Computed properties of Cs2Li2OS (R3m)

This crystal was derived from Cs2K2OS (R3m; itself made from K2O by substitution) by replacing K by Li.

Method
We optimised the atoms and lattice with plane-wave PBEsol, keeping the symmetry. We then ran the hybrid HSE03 on the result. For comparison we relaxed it with the machine-learned potential SevenNet-0 and r2SCAN.

Computing times, on virtual CPUs of a shared Intel Xeon (Granite Rapids) server
Method | k-points | One run
PBEsol | 6×6×6 | 31 s on 1 CPU
r2SCAN | 6×6×6 | 25 s on 1 CPU
HSE03 | 4×4×4 | 1.7 min on 2 CPUs
SevenNet-0 | n/a | under 1 s on 1 CPU
One run is the wall time to compute the 6-atom cell from scratch, at fixed geometry with those k-points, plus any analysis of its bands, orbitals and charges, which differs between methods.

The cell's proportions changed by 41% as it relaxed. A machine-learned potential finds that this structure, once disturbed, distorts and gains at least 351 meV per atom. The formation energy's elemental references include the S8 molecule. In PBEsol, the valence edge lies off the points of symmetry and was only roughly located, which at times puts the hole mass 10% or more off.

Structure
The crystal is trigonal (R3m). Its primitive cell in extended XYZ format, in Å:
6
Lattice="2.7252 4.7202 0 -2.7252 4.7202 0 0 -3.1468 6.0466" pbc="T T T"
O 0 3.147 2.705
S 0 6.294 5.702
Li 0 6.294 3.455
Li 0 3.147 0.972
Cs 0 3.147 5.401
Cs 0 0 2.928

Stability
At 0 K, PBEsol finds it unstable, with imaginary vibration at the zone centre (down to 162i cm⁻¹).

Properties
Property | PBEsol | HSE03 | SevenNet-0 | r2SCAN
Band gap (eV) | 1.60 | 2.45 | n/a | 2.08
Formation energy (eV/atom) | −0.931 | n/a | −0.874 | −1.023
Volume per atom (Å³) | 25.93 | n/a | 28.43 | 27.44
Harmonic-mean electron mass (m_e) | 0.363 | n/a | n/a | 0.395
Harmonic-mean hole mass (m_e) | 2.58 | n/a | n/a | 3.11
Highest TO phonon at Γ (cm⁻¹) | 682 | n/a | 633 | n/a

In PBEsol the gap is indirect; the valence edge is mainly S p and O p.